Ir4Ni2Pd3 (Immm)

This crystal was modelled from Ir4Ni5 (I4/mmm) by replacing 60% of the Ni by Pd in an ordered pattern.

Method
We optimised the atoms and lattice with plane-wave r2SCAN in our DFT code, keeping the symmetry. For comparison we relaxed it with the hybrid HSE06 (our DFT code), the machine-learned potential PET-OMat-S and the hybrid HSEsol (our DFT code).

Computing times, on virtual CPUs of a shared AMD EPYC server
Method | k-points | One run
r2SCAN (our DFT code) | 10×10×10 | 2.7 min on 1 CPU
r2SCAN (VASP) | 10×10×10 | not given
r2SCAN-L (VASP) | 10×10×10 | not given
r2SCAN+rVV10 (our DFT code) | 10×10×10 | 46 s on 2 CPUs
HSE06 (our DFT code) | 10×10×10 | 72 s on 16 CPUs
HSEsol (our DFT code) | 10×10×10 | 1.8 min on 16 CPUs
PET-OMat-S | n/a | under 1 s on 1 CPU
One run is the wall time to compute the 9-atom cell from scratch, at fixed geometry with those k-points, plus any analysis of its bands, orbitals and charges, which differs between methods.

The properties listed below are for a state with no moment on Ni. HSE06 tends to make a metal's bands too wide and its moments too large, so a GGA is often nearer to measurement. HSEsol tends to make a metal's bands too wide and its moments too large, so a GGA is often nearer to measurement. HSEsol is HSE06's screened hybrid on PBEsol in place of PBE. The density of states is a broadened average over interpolated bands, and can be 20% or more from the value at the Fermi level itself.

Structure
data_Ir4Ni2Pd3
_symmetry_space_group_name_H-M 'Immm'
_symmetry_Int_Tables_number 71
_cell_length_a 3.764
_cell_length_b 8.002
_cell_length_c 8.166
_cell_angle_alpha 90
_cell_angle_beta 90
_cell_angle_gamma 90
loop_
_atom_site_label
_atom_site_fract_x
_atom_site_fract_y
_atom_site_fract_z
Pd1 0 0 0
Ni1 0 0 0.3229
Pd2 0 0.3364 0
Ir1 0 0.335 0.3288

Stability
At 0 K, PET-OMat-S finds no imaginary vibration in a supercell of 72 atoms. In r2SCAN it is unstable against its elements.

Properties
Formation energy (eV/atom): r2SCAN gives 0.138, HSE06 gives 0.189, PET-OMat-S gives 0.096
Volume per atom (Å³): r2SCAN gives 13.66, HSE06 gives 13.54, PET-OMat-S gives 13.99, HSEsol gives 13.21
Bulk modulus (GPa): PET-OMat-S gives 234
Density of states within 0.4 eV of E_F (states/eV per atom): r2SCAN gives 1.43, HSE06 gives 0.93, HSEsol gives 0.92

It has no band gap in r2SCAN, and the states at the Fermi level are mainly Ir d, Ni d and Pd d. It has none in HSE06 or HSEsol either.